Relaxed structures: Ru

The outermost plane of Ru on both faces of a (10-10) film of Ru was replaced by Fe, Co or Ir. The film has 10 atoms in its cell. They relaxed, at the in-plane lattice that an earlier step gave it.

A (10-10) film of Ru, about 12 Å thick, relaxed in PBE (GPAW):
10
Lattice="2.7189 0 0 0 4.2937 0 0 0 23.1987" pbc="T T F"
Ru 1.359 3.22 6.606
Ru 0 1.073 7.29
Ru 0 3.22 8.84
Ru 1.359 1.073 9.626
Ru 1.359 3.22 11.213
Ru 0 1.073 11.985
Ru 0 3.22 13.573
Ru 1.359 1.073 14.359
Ru 1.359 3.22 15.908
Ru 0 1.073 16.593

A (10-10) film of Ru, about 12 Å thick, with Fe for the outermost Ru, spin-polarized, relaxed in PBE (GPAW):
10
Lattice="2.7189 0 0 0 4.2937 0 0 0 22.9908" pbc="T T F"
Fe 1.359 3.22 6.603
Ru 0 1.073 7.182
Ru 0 3.22 8.78
Ru 1.359 1.073 9.508
Ru 1.359 3.22 11.097
Ru 0 1.073 11.894
Ru 0 3.22 13.483
Ru 1.359 1.073 14.211
Ru 1.359 3.22 15.809
Fe 0 1.073 16.388

A (10-10) film of Ru, about 12 Å thick, with Co for the outermost Ru, spin-polarized, relaxed in PBE (GPAW):
10
Lattice="2.7189 0 0 0 4.2937 0 0 0 22.9908" pbc="T T F"
Co 1.359 3.22 6.629
Ru 0 1.073 7.202
Ru 0 3.22 8.763
Ru 1.359 1.073 9.517
Ru 1.359 3.22 11.095
Ru 0 1.073 11.896
Ru 0 3.22 13.474
Ru 1.359 1.073 14.228
Ru 1.359 3.22 15.789
Co 0 1.073 16.361

A (10-10) film of Ru, about 12 Å thick, with Ir for the outermost Ru, relaxed in PBE (GPAW):
10
Lattice="2.7189 0 0 0 4.2937 0 0 0 22.9908" pbc="T T F"
Ir 1.359 3.22 6.516
Ru 0 1.073 7.154
Ru 0 3.22 8.77
Ru 1.359 1.073 9.511
Ru 1.359 3.22 11.105
Ru 0 1.073 11.886
Ru 0 3.22 13.48
Ru 1.359 1.073 14.22
Ru 1.359 3.22 15.837
Ir 0 1.073 16.475
